Monoclinic Co3PtNi4 from first principles

Co3PtNi4 was derived from Co3PdNi4 (Cm; itself made from Ni by substitution) by replacing Pd by Pt.

Method
The geometry is from PBEsol (420 eV cutoff) under symmetry constraints. Single-point runs followed with the hybrid HSE06 and r2SCAN. Values from the machine-learned potential PET-OMat-S follow a separate relaxation.

Computing times, on virtual CPUs of a shared AMD EPYC server
Method | k-points | One run
PBEsol | 16×9×16 | 4 min on 4 CPUs
r2SCAN | 16×9×16 | 1.9 min on 8 CPUs
HSE06 | 13×7×13 | 5.8 min on 16 CPUs
HISS | 13×7×13 | 8.6 min on 16 CPUs
PET-OMat-S | n/a | under 1 s on 1 CPU
PBEsol+DMFT (w2dynamics) | 14×8×14 | not given
One run is the wall time to compute the 8-atom cell from scratch, at fixed geometry with those k-points, plus any analysis of its bands, orbitals and charges, which differs between methods. DMFT's k-points and times are for primitive cells, which can have fewer atoms, and one run covers its bands and all the iterations of its loop.

HSE06 tends to make a metal's bands too wide and its moments too large, so a GGA is often nearer to measurement. The density of states is a broadened average over interpolated bands, and can be 20% or more from the value at the Fermi level itself. The spins were started parallel, and another order may lie lower.

Structure
{"space_group": "Cm (No. 8)", "abc_angstrom": [16.3, 2.53, 4.335], "angles": [90, 94.94, 90], "sites": [["Co", "2a", 0.2531, 0, 0.7614], ["Co", "2a", 0.6277, 0, 0.8768], ["Co", "2a", 0.3746, 0, 0.1208], ["Ni", "2a", 0.9964, 0, 0.9913], ["Ni", "2a", 0.4953, 0, 0.5003], ["Ni", "2a", 0.8739, 0, 0.6249], ["Ni", "2a", 0.7549, 0, 0.2485], ["Pt", "2a", 0.1242, 0, 0.376]]}

Properties
Property | Method and value
Formation energy (eV/atom) | PBEsol gives 0.007, PET-OMat-S gives −0.002
Spin moment per atom (μB) | PBEsol gives 1.00, HSE06 gives 1.19, r2SCAN gives 1.11
Volume per atom (Å³) | PBEsol gives 11.13, PET-OMat-S gives 11.53
Bulk modulus (GPa) | PET-OMat-S gives 169
Density of states at E_F (states/eV per atom) | PBEsol gives 1.17, HSE06 gives 0.22, r2SCAN gives 0.88

It has no band gap in PBEsol, and the states at the Fermi level are mainly Ni d and Co d. It has none in HSE06 or HISS either. Dynamical mean-field theory (PBEsol+DMFT in w2dynamics; U = 7.3 eV and J = 0.88 eV on Co d; U = 8.5 eV and J = 0.93 eV on Ni d) describes the paramagnet at 600 K. Such results depend on U and J. The paramagnet is a metal whose quasiparticles are damped, so its mass enhancement is rough. It has a mass enhancement of 2.5 and unscreened d moments of up to 1.2 μB.

Stability
At 0 K, PET-OMat-S finds no imaginary vibration in a supercell of 64 atoms.